Trigonal CuInSTe from first principles

The starting structure is that of HgS (F-43m), with Hg replaced by equal parts of Cu and In and half of the S replaced by Te in one ordered arrangement.

How was it computed?
PBEsol: plane-wave DFT (GPAW), gave the structure
PET-OMAD-S: machine-learned potential, relaxed for itself

Computing times, on virtual CPUs of a shared Intel Xeon server
Method | k-points | One run
PBEsol (GPAW) | 11×11×11 | 4.3 min on 2 CPUs
rSCAN (GPAW) | 11×11×11 | 12 min on 4 CPUs
PET-OMAD-S | n/a | under 1 s on 1 CPU
One run is the wall time to compute the 4-atom cell from scratch, at fixed geometry with those k-points, plus any analysis of its bands, orbitals and charges, which differs between methods.

The formation energy's elemental references include the S8 molecule. The Fermi velocity is from interpolated bands, which at times puts it 10 to 20% too low. The density of states is a broadened average over interpolated bands, and can be 20% or more from the value at the Fermi level itself.

Where are the atoms?
The crystal is trigonal (R3m). Its primitive cell in extended XYZ format, in Å:
4
Lattice="2.0863 3.6136 0 4.1726 0 0 -2.0863 -1.2045 -6.7218" pbc="T T T"
S 0 0 -2.327
Cu 0 0 -0.039
In 2.086 1.205 -3.328
Te 2.086 1.205 -6.069

What does the calculation predict?
Formation energy (eV/atom): PBEsol gives −0.291, PET-OMAD-S gives −0.273
Volume per atom (Å³): PBEsol gives 25.34, PET-OMAD-S gives 25.57
Bulk modulus (GPa): PET-OMAD-S gives 56
Density of states at E_F (states/eV per atom): PBEsol gives 0.28
Shear modulus (GPa): PET-OMAD-S gives 15
Debye temperature from elasticity (K): PET-OMAD-S gives 187
Highest phonon at Γ (cm⁻¹): PET-OMAD-S gives 269
Mean Fermi velocity (10⁵ m/s): PBEsol gives 3.5

It has no band gap in PBEsol.

What is known of its stability?
At 0 K, local-orbital PBEsol in the program SIESTA finds no imaginary vibration at the zone centre.